Relaxed structures: Hg2InBi5

In Hg2InBi5, every In atom was replaced by Al, Ga, Sn or Pb. Each began in the structure of Hg2InBi5, and the atoms and the lattice relaxed within its symmetry.

Hg2InBi5 (Cm), relaxed in r2SCAN (VASP):
{"group": "Cm", "cell": {"a": 9.828, "b": 8.866, "c": 7.228, "beta": 127.52}, "sites": [["Bi", "2a", 0.1116, 0.5, 0.003], ["Bi", "4b", 0.2053, 0.1809, 0.5276], ["Bi", "4b", 0.3292, 0.2243, 0.0537], ["Hg", "2a", 0.0161, 0.5, 0.5053], ["Hg", "2a", 0.0236, 0, 0.9987], ["In", "2a", 0.4232, 0.5, 0.5312]]}

Hg2InBi5 (Cm), relaxed in LDA (SIESTA) (doubtful: it relaxed to a cell whose proportions differ from the given one's by over 8%):
{"group": "Cm", "cell": {"a": 9.033, "b": 9.105, "c": 6.68, "beta": 125.95}, "sites": [["Bi", "2a", 0.0896, 0.5, 0.963], ["Bi", "4b", 0.2208, 0.1864, 0.5055], ["Bi", "4b", 0.3042, 0.1889, 0.0725], ["Hg", "2a", 0.0945, 0.5, 0.5262], ["Hg", "2a", 0.473, 0.5, 0.0078], ["In", "2a", 0.4367, 0.5, 0.5479]]}

Hg2AlBi5 (Cm), relaxed in r2SCAN (VASP) (doubtful: the result may have an error that comes from the set-up or the analysis):
{"group": "Cm", "cell": {"a": 9.911, "b": 9.515, "c": 7.042, "beta": 132.8}, "sites": [["Al", "2a", 0.4863, 0.5, 0.4099], ["Bi", "2a", 0.3613, 0, 0.8596], ["Bi", "4b", 0.2065, 0.2407, 0.9706], ["Bi", "4b", 0.2863, 0.3293, 0.4924], ["Hg", "2a", 0.0278, 0, 0.0779], ["Hg", "2a", 0.4953, 0, 0.5258]]}

Hg2GaBi5 (Cm), relaxed in r2SCAN (VASP) (doubtful: it relaxed to a cell whose proportions differ from the given one's by over 8%):
{"group": "Cm", "cell": {"a": 9.844, "b": 9.409, "c": 6.883, "beta": 129.6}, "sites": [["Bi", "2a", 0.1314, 0.5, 0.0966], ["Bi", "4b", 0.2047, 0.1716, 0.5039], ["Bi", "4b", 0.3065, 0.2435, 0.0476], ["Ga", "2a", 0.4819, 0.5, 0.5564], ["Hg", "2a", 0.0327, 0.5, 0.5095], ["Hg", "2a", 0.4752, 0.5, 0.9354]]}

Hg2SnBi5 (Cm), unstable to distortion according to a learned potential, relaxed in LDA (SIESTA) (doubtful: it relaxed to a cell whose proportions differ from the given one's by over 8%):
{"group": "Cm", "cell": {"a": 9.185, "b": 9.062, "c": 6.729, "beta": 127.26}, "sites": [["Bi", "2a", 0.0879, 0.5, 0.9686], ["Bi", "4b", 0.2262, 0.1908, 0.4975], ["Bi", "4b", 0.3017, 0.1874, 0.0621], ["Hg", "2a", 0.0895, 0.5, 0.5304], ["Hg", "2a", 0.4655, 0.5, 0.0158], ["Sn", "2a", 0.445, 0.5, 0.5668]]}

Hg2PbBi5 (Cm), relaxed in LDA (SIESTA):
{"group": "Cm", "cell": {"a": 9.349, "b": 9.077, "c": 6.742, "beta": 127.64}, "sites": [["Bi", "2a", 0.0742, 0.5, 0.9519], ["Bi", "4b", 0.2288, 0.1941, 0.4948], ["Bi", "4b", 0.3014, 0.1863, 0.0718], ["Hg", "2a", 0.0974, 0.5, 0.5346], ["Hg", "2a", 0.4614, 0.5, 0.0192], ["Pb", "2a", 0.4504, 0.5, 0.5618]]}

Hg2AlBi5 (Cm), held on the lattice of Hg2InBi5, relaxed in PBEsol (VASP):
{"group": "Cm", "cell": {"a": 9.627, "b": 8.825, "c": 6.961, "beta": 128.97}, "sites": [["Al", "2a", 0.4792, 0.5, 0.56], ["Bi", "2a", 0.1271, 0.5, 0.0729], ["Bi", "4b", 0.2107, 0.1871, 0.4989], ["Bi", "4b", 0.3061, 0.2071, 0.043], ["Hg", "2a", 0.0409, 0.5, 0.5479], ["Hg", "2a", 0.4631, 0.5, 0.9364]]}

Hg2AlBi5 (Cm), held on the lattice of Hg2InBi5, relaxed in r2SCAN (VASP):
{"group": "Cm", "cell": {"a": 9.82, "b": 8.874, "c": 7.229, "beta": 127.53}, "sites": [["Al", "2a", 0.4694, 0.5, 0.5411], ["Bi", "2a", 0.1443, 0.5, 0.0957], ["Bi", "4b", 0.1969, 0.1855, 0.5171], ["Bi", "4b", 0.3244, 0.238, 0.0471], ["Hg", "2a", 0.0057, 0.5, 0.518], ["Hg", "2a", 0.4819, 0.5, 0.9176]]}

Hg2AlBi5 (Cm), held on the lattice of Hg2InBi5, relaxed in LDA (SIESTA) (doubtful: it relaxed to a cell whose proportions differ from the given one's by over 8%):
{"group": "Cm", "cell": {"a": 9.035, "b": 9.106, "c": 6.682, "beta": 126.01}, "sites": [["Al", "2a", 0.4222, 0.5, 0.5355], ["Bi", "2a", 0.1052, 0.5, 0.9835], ["Bi", "4b", 0.2082, 0.1783, 0.5121], ["Bi", "4b", 0.3078, 0.1937, 0.0716], ["Hg", "2a", 0.1009, 0.5, 0.5293], ["Hg", "2a", 0.4833, 0.5, 0.9851]]}
